Relaxed structures: Pb2SSe

A uniaxial stress strained Pb2SSe along [001]. Positive strain is tensile. The atoms and the rest of the lattice relaxed, so that the only stress is the imposed one.

Pb2SSe (P4/nmm), -0.8% uniaxial strain along [001], relaxed in r2SCAN (VASP):
{"group": "P4/nmm", "origin": 2, "cell": {"a": 4.301, "c": 12.081}, "sites": [["Pb", "2c", 0.25, 0.25, 0.3698], ["Pb", "2c", 0.25, 0.25, 0.8796], ["S", "2c", 0.25, 0.25, 0.123], ["Se", "2c", 0.25, 0.25, 0.626]]}

Pb2SSe (P4/nmm), -0.8% uniaxial strain along [001], relaxed in PBEsol (VASP):
{"group": "P4/nmm", "origin": 2, "cell": {"a": 4.248, "c": 11.936}, "sites": [["Pb", "2c", 0.25, 0.25, 0.3697], ["Pb", "2c", 0.25, 0.25, 0.8794], ["S", "2c", 0.25, 0.25, 0.1229], ["Se", "2c", 0.25, 0.25, 0.6253]]}

Pb2SSe (P4/nmm), -1.6% uniaxial strain along [001], relaxed in r2SCAN (VASP):
{"group": "P4/nmm", "origin": 2, "cell": {"a": 4.304, "c": 11.984}, "sites": [["Pb", "2c", 0.25, 0.25, 0.3699], ["Pb", "2c", 0.25, 0.25, 0.8795], ["S", "2c", 0.25, 0.25, 0.1232], ["Se", "2c", 0.25, 0.25, 0.6259]]}

Pb2SSe (P4/nmm), -1.6% uniaxial strain along [001], relaxed in PBEsol (VASP):
{"group": "P4/nmm", "origin": 2, "cell": {"a": 4.25, "c": 11.84}, "sites": [["Pb", "2c", 0.25, 0.25, 0.3697], ["Pb", "2c", 0.25, 0.25, 0.8794], ["S", "2c", 0.25, 0.25, 0.1231], ["Se", "2c", 0.25, 0.25, 0.6253]]}

Pb2SSe (P4/nmm), -2.4% uniaxial strain along [001], relaxed in r2SCAN (VASP):
{"group": "P4/nmm", "origin": 2, "cell": {"a": 4.308, "c": 11.886}, "sites": [["Pb", "2c", 0.25, 0.25, 0.3699], ["Pb", "2c", 0.25, 0.25, 0.8795], ["S", "2c", 0.25, 0.25, 0.1233], ["Se", "2c", 0.25, 0.25, 0.6259]]}

Pb2SSe (P4/nmm), -2.4% uniaxial strain along [001], relaxed in PBEsol (VASP):
{"group": "P4/nmm", "origin": 2, "cell": {"a": 4.253, "c": 11.744}, "sites": [["Pb", "2c", 0.25, 0.25, 0.3698], ["Pb", "2c", 0.25, 0.25, 0.8793], ["S", "2c", 0.25, 0.25, 0.1231], ["Se", "2c", 0.25, 0.25, 0.6252]]}

Pb2SSe (P4/nmm), -2.4% uniaxial strain along [001], other dimensions held, relaxed in r2SCAN (VASP):
{"group": "P4/nmm", "origin": 2, "cell": {"a": 4.297, "c": 11.886}, "sites": [["Pb", "2c", 0.25, 0.25, 0.37], ["Pb", "2c", 0.25, 0.25, 0.8795], ["S", "2c", 0.25, 0.25, 0.1233], ["Se", "2c", 0.25, 0.25, 0.6258]]}

Pb2SSe (P4/nmm), -2.4% uniaxial strain along [001], other dimensions held, relaxed in PBEsol (VASP):
{"group": "P4/nmm", "origin": 2, "cell": {"a": 4.245, "c": 11.744}, "sites": [["Pb", "2c", 0.25, 0.25, 0.3698], ["Pb", "2c", 0.25, 0.25, 0.8793], ["S", "2c", 0.25, 0.25, 0.1224], ["Se", "2c", 0.25, 0.25, 0.6244]]}
